Relaxed structures: Zr2SSe2Te

Biaxial strain was applied to a sheet of Zr2SSe2Te in its plane. Positive strain is tensile. Only the atoms relaxed in the strained cells.

A sheet of Zr2SSe2Te, relaxed in PBEsol (VASP):
6
Lattice="3.7298 0 0 0 6.4939 0 0 0 16.5131" pbc="T T F"
Se 0 1.064 6.537
Se 1.865 4.353 6.578
Zr 1.865 0.041 8.113
Zr 0 3.201 8.143
S 1.865 2.175 9.519
Te 0 5.4 10.034

A sheet of Zr2SSe2Te, relaxed in WC (SIESTA):
6
Lattice="3.7468 0 0 0 6.5223 0 0 0 16.5131" pbc="T T F"
Se 0 1.071 6.531
Se 1.873 4.371 6.575
Zr 1.873 0.042 8.109
Zr 0 3.216 8.148
S 1.873 2.181 9.522
Te 0 5.425 10.039

A sheet of Zr2SSe2Te, -1% biaxial strain in its plane, relaxed in PBEsol (VASP):
6
Lattice="3.6929 0 0 0 6.429 0 0 0 16.5131" pbc="T T F"
Se 0 1.055 6.519
Se 1.846 4.311 6.558
Zr 1.846 0.038 8.115
Zr 0 3.167 8.14
S 1.846 2.155 9.536
Te 0 5.346 10.056

A sheet of Zr2SSe2Te, -1% biaxial strain in its plane, relaxed in WC (SIESTA):
6
Lattice="3.7092 0 0 0 6.4572 0 0 0 16.5131" pbc="T T F"
Se 0 1.063 6.514
Se 1.855 4.326 6.556
Zr 1.855 0.04 8.108
Zr 0 3.184 8.147
S 1.855 2.159 9.54
Te 0 5.372 10.059

A sheet of Zr2SSe2Te, +1% biaxial strain in its plane, relaxed in PBEsol (VASP):
6
Lattice="3.7675 0 0 0 6.5588 0 0 0 16.5131" pbc="T T F"
Se 0 1.073 6.555
Se 1.884 4.398 6.597
Zr 1.884 0.043 8.113
Zr 0 3.233 8.144
S 1.884 2.197 9.5
Te 0 5.454 10.014

A sheet of Zr2SSe2Te, +1% biaxial strain in its plane, relaxed in WC (SIESTA):
6
Lattice="3.7841 0 0 0 6.5877 0 0 0 16.5131" pbc="T T F"
Se 0 1.08 6.55
Se 1.892 4.416 6.594
Zr 1.892 0.043 8.109
Zr 0 3.247 8.148
S 1.892 2.204 9.504
Te 0 5.48 10.02

A sheet of Zr2SSe2Te, +2% biaxial strain in its plane, relaxed in PBEsol (VASP):
6
Lattice="3.8048 0 0 0 6.6238 0 0 0 16.5131" pbc="T T F"
Se 0 1.082 6.573
Se 1.902 4.443 6.616
Zr 1.902 0.046 8.114
Zr 0 3.264 8.144
S 1.902 2.219 9.482
Te 0 5.507 9.996

A sheet of Zr2SSe2Te, +2% biaxial strain in its plane, relaxed in WC (SIESTA):
6
Lattice="3.8216 0 0 0 6.6529 0 0 0 16.5131" pbc="T T F"
Se 0 1.089 6.568
Se 1.911 4.461 6.613
Zr 1.911 0.045 8.109
Zr 0 3.278 8.149
S 1.911 2.226 9.486
Te 0 5.534 10.001
